CdAl2SO3 (R-3m)

CdAl2SO3 was built from CdAl2O4 (Fd-3m) by replacing 25% of the O by S in an ordered pattern.

Structure relaxed by r2SCAN in the program VASP. Also run on that structure: the hybrid PBE0@PBE (GPAW). Relaxed separately: PBEsol (Quantum ESPRESSO) and the machine-learned potential MACE-MPA-0.

Computing times, on virtual CPUs of a shared Intel Xeon server
Method | k-points | One run
r2SCAN (VASP) | 5×5×5 | not given
PBEsol (Quantum ESPRESSO) | 5×5×5 | 3.5 min on 2 CPUs
SCAN (VASP) | 5×5×5 | not given
PBE0@PBE (GPAW) | 3×3×3 | not given
MACE-MPA-0 | n/a | under 1 s on 1 CPU
One run is the wall time to compute the 14-atom cell from scratch, at fixed geometry with those k-points, plus any analysis of its bands, orbitals and charges, which differs between methods.

The PBE0@PBE k-mesh misses a band edge, which was reached by a step of 0.10 eV along the r2SCAN bands. The formation energy's elemental references include the S8 molecule.

{"space_group": "R-3m (No. 166, hexagonal axes)", "abc_angstrom": [6.259, 6.259, 15.287], "angles": [90, 90, 120], "sites": [["O", "18h", 0.1333, 0.2665, 0.0966], ["S", "6c", 0, 0, 0.2577], ["Al", "9d", 0, 0.5, 0.5], ["Al", "3a", 0, 0, 0], ["Cd", "6c", 0, 0, 0.4105]]}

At 0 K, MACE-MPA-0 finds no imaginary vibration at the zone centre. Its r2SCAN energy of mixing from CdAl2O4 and CdAl2S4 in the Fd-3m structure is +183 meV/atom.

Property | Method and value
Band gap (eV) | r2SCAN gives 2.20, PBE0@PBE gives 3.60, PBEsol gives 1.61
Formation energy (eV/atom) | r2SCAN gives −2.155, PBEsol gives −1.970, MACE-MPA-0 gives −2.028
Volume per atom (Å³) | r2SCAN gives 12.35, PBEsol gives 12.34, MACE-MPA-0 gives 12.51
Bulk modulus (GPa) | MACE-MPA-0 gives 141
Harmonic-mean electron mass (m_e) | r2SCAN gives 0.298
Harmonic-mean hole mass (m_e) | r2SCAN gives 1.03

In r2SCAN the gap is indirect; the valence edge is mainly O p and S p.